Relaxed structures: RuRh2Pt

A uniaxial stress strained RuRh2Pt along [001]. Positive strain is tensile. The atoms and the rest of the lattice relaxed, so that the only stress is the imposed one.

RuRh2Pt (I-4m2), relaxed in WC (Quantum ESPRESSO):
{"group": "I-4m2", "cell": {"a": 3.809, "c": 7.678}, "sites": [["Pt", "2c", 0, 0.5, 0.25], ["Rh", "2b", 0, 0, 0.5], ["Rh", "2d", 0, 0.5, 0.75], ["Ru", "2a", 0, 0, 0]]}

RuRh2Pt (I-4m2), relaxed in r2SCAN+rVV10 (VASP):
{"group": "I-4m2", "cell": {"a": 3.811, "c": 7.694}, "sites": [["Pt", "2c", 0, 0.5, 0.25], ["Rh", "2b", 0, 0, 0.5], ["Rh", "2d", 0, 0.5, 0.75], ["Ru", "2a", 0, 0, 0]]}

RuRh2Pt (I-4m2), relaxed in mBEEF (VASP):
{"group": "I-4m2", "cell": {"a": 3.782, "c": 7.636}, "sites": [["Pt", "2c", 0, 0.5, 0.25], ["Rh", "2b", 0, 0, 0.5], ["Rh", "2d", 0, 0.5, 0.75], ["Ru", "2a", 0, 0, 0]]}

RuRh2Pt (I-4m2), relaxed in HSE06 (our DFT code):
{"group": "I-4m2", "cell": {"a": 3.792, "c": 7.667}, "sites": [["Pt", "2c", 0, 0.5, 0.25], ["Rh", "2b", 0, 0, 0.5], ["Rh", "2d", 0, 0.5, 0.75], ["Ru", "2a", 0, 0, 0]]}

RuRh2Pt (I-4m2), relaxed in rev-vdW-DF2 (CP2K):
{"group": "I-4m2", "cell": {"a": 3.837, "c": 7.737}, "sites": [["Pt", "2c", 0, 0.5, 0.25], ["Rh", "2b", 0, 0, 0.5], ["Rh", "2d", 0, 0.5, 0.75], ["Ru", "2a", 0, 0, 0]]}

RuRh2Pt (I-4m2), +0.5% uniaxial strain along [001], relaxed in r2SCAN (our DFT code):
{"group": "I-4m2", "cell": {"a": 3.81, "c": 7.741}, "sites": [["Pt", "2c", 0, 0.5, 0.25], ["Rh", "2b", 0, 0, 0.5], ["Rh", "2d", 0, 0.5, 0.75], ["Ru", "2a", 0, 0, 0]]}

RuRh2Pt (I-4m2), +0.5% uniaxial strain along [001], relaxed in PBEsol (our DFT code):
{"group": "I-4m2", "cell": {"a": 3.792, "c": 7.695}, "sites": [["Pt", "2c", 0, 0.5, 0.25], ["Rh", "2b", 0, 0, 0.5], ["Rh", "2d", 0, 0.5, 0.75], ["Ru", "2a", 0, 0, 0]]}

RuRh2Pt (I-4m2), +0.5% uniaxial strain along [001], relaxed in WC (Quantum ESPRESSO):
{"group": "I-4m2", "cell": {"a": 3.803, "c": 7.717}, "sites": [["Pt", "2c", 0, 0.5, 0.25], ["Rh", "2b", 0, 0, 0.5], ["Rh", "2d", 0, 0.5, 0.75], ["Ru", "2a", 0, 0, 0]]}

RuRh2Pt (I-4m2), +0.5% uniaxial strain along [001], relaxed in r2SCAN+rVV10 (VASP):
{"group": "I-4m2", "cell": {"a": 3.805, "c": 7.732}, "sites": [["Pt", "2c", 0, 0.5, 0.25], ["Rh", "2b", 0, 0, 0.5], ["Rh", "2d", 0, 0.5, 0.75], ["Ru", "2a", 0, 0, 0]]}

RuRh2Pt (I-4m2), +0.5% uniaxial strain along [001], relaxed in mBEEF (VASP):
{"group": "I-4m2", "cell": {"a": 3.776, "c": 7.675}, "sites": [["Pt", "2c", 0, 0.5, 0.25], ["Rh", "2b", 0, 0, 0.5], ["Rh", "2d", 0, 0.5, 0.75], ["Ru", "2a", 0, 0, 0]]}

RuRh2Pt (I-4m2), +0.5% uniaxial strain along [001], relaxed in HSE06 (our DFT code):
{"group": "I-4m2", "cell": {"a": 3.786, "c": 7.704}, "sites": [["Pt", "2c", 0, 0.5, 0.25], ["Rh", "2b", 0, 0, 0.5], ["Rh", "2d", 0, 0.5, 0.75], ["Ru", "2a", 0, 0, 0]]}

RuRh2Pt (I-4m2), +0.5% uniaxial strain along [001], relaxed in rev-vdW-DF2 (CP2K):
{"group": "I-4m2", "cell": {"a": 3.831, "c": 7.776}, "sites": [["Pt", "2c", 0, 0.5, 0.25], ["Rh", "2b", 0, 0, 0.5], ["Rh", "2d", 0, 0.5, 0.75], ["Ru", "2a", 0, 0, 0]]}

RuRh2Pt (I-4m2), +1% uniaxial strain along [001], relaxed in r2SCAN (our DFT code):
{"group": "I-4m2", "cell": {"a": 3.804, "c": 7.78}, "sites": [["Pt", "2c", 0, 0.5, 0.25], ["Rh", "2b", 0, 0, 0.5], ["Rh", "2d", 0, 0.5, 0.75], ["Ru", "2a", 0, 0, 0]]}

RuRh2Pt (I-4m2), +1% uniaxial strain along [001], relaxed in PBEsol (our DFT code):
{"group": "I-4m2", "cell": {"a": 3.787, "c": 7.733}, "sites": [["Pt", "2c", 0, 0.5, 0.25], ["Rh", "2b", 0, 0, 0.5], ["Rh", "2d", 0, 0.5, 0.75], ["Ru", "2a", 0, 0, 0]]}

RuRh2Pt (I-4m2), +1% uniaxial strain along [001], relaxed in WC (Quantum ESPRESSO):
{"group": "I-4m2", "cell": {"a": 3.797, "c": 7.755}, "sites": [["Pt", "2c", 0, 0.5, 0.25], ["Rh", "2b", 0, 0, 0.5], ["Rh", "2d", 0, 0.5, 0.75], ["Ru", "2a", 0, 0, 0]]}

RuRh2Pt (I-4m2), +1% uniaxial strain along [001], relaxed in r2SCAN+rVV10 (VASP):
{"group": "I-4m2", "cell": {"a": 3.799, "c": 7.77}, "sites": [["Pt", "2c", 0, 0.5, 0.25], ["Rh", "2b", 0, 0, 0.5], ["Rh", "2d", 0, 0.5, 0.75], ["Ru", "2a", 0, 0, 0]]}

RuRh2Pt (I-4m2), +1% uniaxial strain along [001], relaxed in mBEEF (VASP):
{"group": "I-4m2", "cell": {"a": 3.771, "c": 7.713}, "sites": [["Pt", "2c", 0, 0.5, 0.25], ["Rh", "2b", 0, 0, 0.5], ["Rh", "2d", 0, 0.5, 0.75], ["Ru", "2a", 0, 0, 0]]}

RuRh2Pt (I-4m2), +1% uniaxial strain along [001], relaxed in HSE06 (our DFT code):
{"group": "I-4m2", "cell": {"a": 3.78, "c": 7.742}, "sites": [["Pt", "2c", 0, 0.5, 0.25], ["Rh", "2b", 0, 0, 0.5], ["Rh", "2d", 0, 0.5, 0.75], ["Ru", "2a", 0, 0, 0]]}

RuRh2Pt (I-4m2), +1% uniaxial strain along [001], relaxed in rev-vdW-DF2 (CP2K):
{"group": "I-4m2", "cell": {"a": 3.825, "c": 7.815}, "sites": [["Pt", "2c", 0, 0.5, 0.25], ["Rh", "2b", 0, 0, 0.5], ["Rh", "2d", 0, 0.5, 0.75], ["Ru", "2a", 0, 0, 0]]}

RuRh2Pt (I-4m2), +1.5% uniaxial strain along [001], relaxed in r2SCAN (our DFT code):
{"group": "I-4m2", "cell": {"a": 3.799, "c": 7.818}, "sites": [["Pt", "2c", 0, 0.5, 0.25], ["Rh", "2b", 0, 0, 0.5], ["Rh", "2d", 0, 0.5, 0.75], ["Ru", "2a", 0, 0, 0]]}

RuRh2Pt (I-4m2), +1.5% uniaxial strain along [001], relaxed in PBEsol (our DFT code):
{"group": "I-4m2", "cell": {"a": 3.781, "c": 7.771}, "sites": [["Pt", "2c", 0, 0.5, 0.25], ["Rh", "2b", 0, 0, 0.5], ["Rh", "2d", 0, 0.5, 0.75], ["Ru", "2a", 0, 0, 0]]}

RuRh2Pt (I-4m2), +1.5% uniaxial strain along [001], relaxed in WC (Quantum ESPRESSO):
{"group": "I-4m2", "cell": {"a": 3.791, "c": 7.794}, "sites": [["Pt", "2c", 0, 0.5, 0.25], ["Rh", "2b", 0, 0, 0.5], ["Rh", "2d", 0, 0.5, 0.75], ["Ru", "2a", 0, 0, 0]]}

RuRh2Pt (I-4m2), +1.5% uniaxial strain along [001], relaxed in r2SCAN+rVV10 (VASP):
{"group": "I-4m2", "cell": {"a": 3.794, "c": 7.809}, "sites": [["Pt", "2c", 0, 0.5, 0.25], ["Rh", "2b", 0, 0, 0.5], ["Rh", "2d", 0, 0.5, 0.75], ["Ru", "2a", 0, 0, 0]]}

RuRh2Pt (I-4m2), +1.5% uniaxial strain along [001], relaxed in mBEEF (VASP):
{"group": "I-4m2", "cell": {"a": 3.766, "c": 7.751}, "sites": [["Pt", "2c", 0, 0.5, 0.25], ["Rh", "2b", 0, 0, 0.5], ["Rh", "2d", 0, 0.5, 0.75], ["Ru", "2a", 0, 0, 0]]}

RuRh2Pt (I-4m2), +1.5% uniaxial strain along [001], relaxed in HSE06 (our DFT code):
{"group": "I-4m2", "cell": {"a": 3.775, "c": 7.781}, "sites": [["Pt", "2c", 0, 0.5, 0.25], ["Rh", "2b", 0, 0, 0.5], ["Rh", "2d", 0, 0.5, 0.75], ["Ru", "2a", 0, 0, 0]]}

RuRh2Pt (I-4m2), +1.5% uniaxial strain along [001], relaxed in rev-vdW-DF2 (CP2K):
{"group": "I-4m2", "cell": {"a": 3.82, "c": 7.853}, "sites": [["Pt", "2c", 0, 0.5, 0.25], ["Rh", "2b", 0, 0, 0.5], ["Rh", "2d", 0, 0.5, 0.75], ["Ru", "2a", 0, 0, 0]]}

RuRh2Pt (I-4m2), +1.5% uniaxial strain along [001], other dimensions held, relaxed in r2SCAN (our DFT code):
{"group": "I-4m2", "cell": {"a": 3.816, "c": 7.818}, "sites": [["Pt", "2c", 0, 0.5, 0.25], ["Rh", "2b", 0, 0, 0.5], ["Rh", "2d", 0, 0.5, 0.75], ["Ru", "2a", 0, 0, 0]]}

RuRh2Pt (I-4m2), +1.5% uniaxial strain along [001], other dimensions held, relaxed in PBEsol (our DFT code):
{"group": "I-4m2", "cell": {"a": 3.798, "c": 7.771}, "sites": [["Pt", "2c", 0, 0.5, 0.25], ["Rh", "2b", 0, 0, 0.5], ["Rh", "2d", 0, 0.5, 0.75], ["Ru", "2a", 0, 0, 0]]}

RuRh2Pt (I-4m2), +1.5% uniaxial strain along [001], other dimensions held, relaxed in WC (Quantum ESPRESSO):
{"group": "I-4m2", "cell": {"a": 3.809, "c": 7.794}, "sites": [["Pt", "2c", 0, 0.5, 0.25], ["Rh", "2b", 0, 0, 0.5], ["Rh", "2d", 0, 0.5, 0.75], ["Ru", "2a", 0, 0, 0]]}

RuRh2Pt (I-4m2), +1.5% uniaxial strain along [001], other dimensions held, relaxed in r2SCAN+rVV10 (VASP):
{"group": "I-4m2", "cell": {"a": 3.811, "c": 7.809}, "sites": [["Pt", "2c", 0, 0.5, 0.25], ["Rh", "2b", 0, 0, 0.5], ["Rh", "2d", 0, 0.5, 0.75], ["Ru", "2a", 0, 0, 0]]}

RuRh2Pt (I-4m2), +1.5% uniaxial strain along [001], other dimensions held, relaxed in mBEEF (VASP):
{"group": "I-4m2", "cell": {"a": 3.782, "c": 7.751}, "sites": [["Pt", "2c", 0, 0.5, 0.25], ["Rh", "2b", 0, 0, 0.5], ["Rh", "2d", 0, 0.5, 0.75], ["Ru", "2a", 0, 0, 0]]}

RuRh2Pt (I-4m2), +1.5% uniaxial strain along [001], other dimensions held, relaxed in HSE06 (our DFT code):
{"group": "I-4m2", "cell": {"a": 3.792, "c": 7.781}, "sites": [["Pt", "2c", 0, 0.5, 0.25], ["Rh", "2b", 0, 0, 0.5], ["Rh", "2d", 0, 0.5, 0.75], ["Ru", "2a", 0, 0, 0]]}

RuRh2Pt (I-4m2), +1.5% uniaxial strain along [001], other dimensions held, relaxed in rev-vdW-DF2 (CP2K):
{"group": "I-4m2", "cell": {"a": 3.837, "c": 7.853}, "sites": [["Pt", "2c", 0, 0.5, 0.25], ["Rh", "2b", 0, 0, 0.5], ["Rh", "2d", 0, 0.5, 0.75], ["Ru", "2a", 0, 0, 0]]}
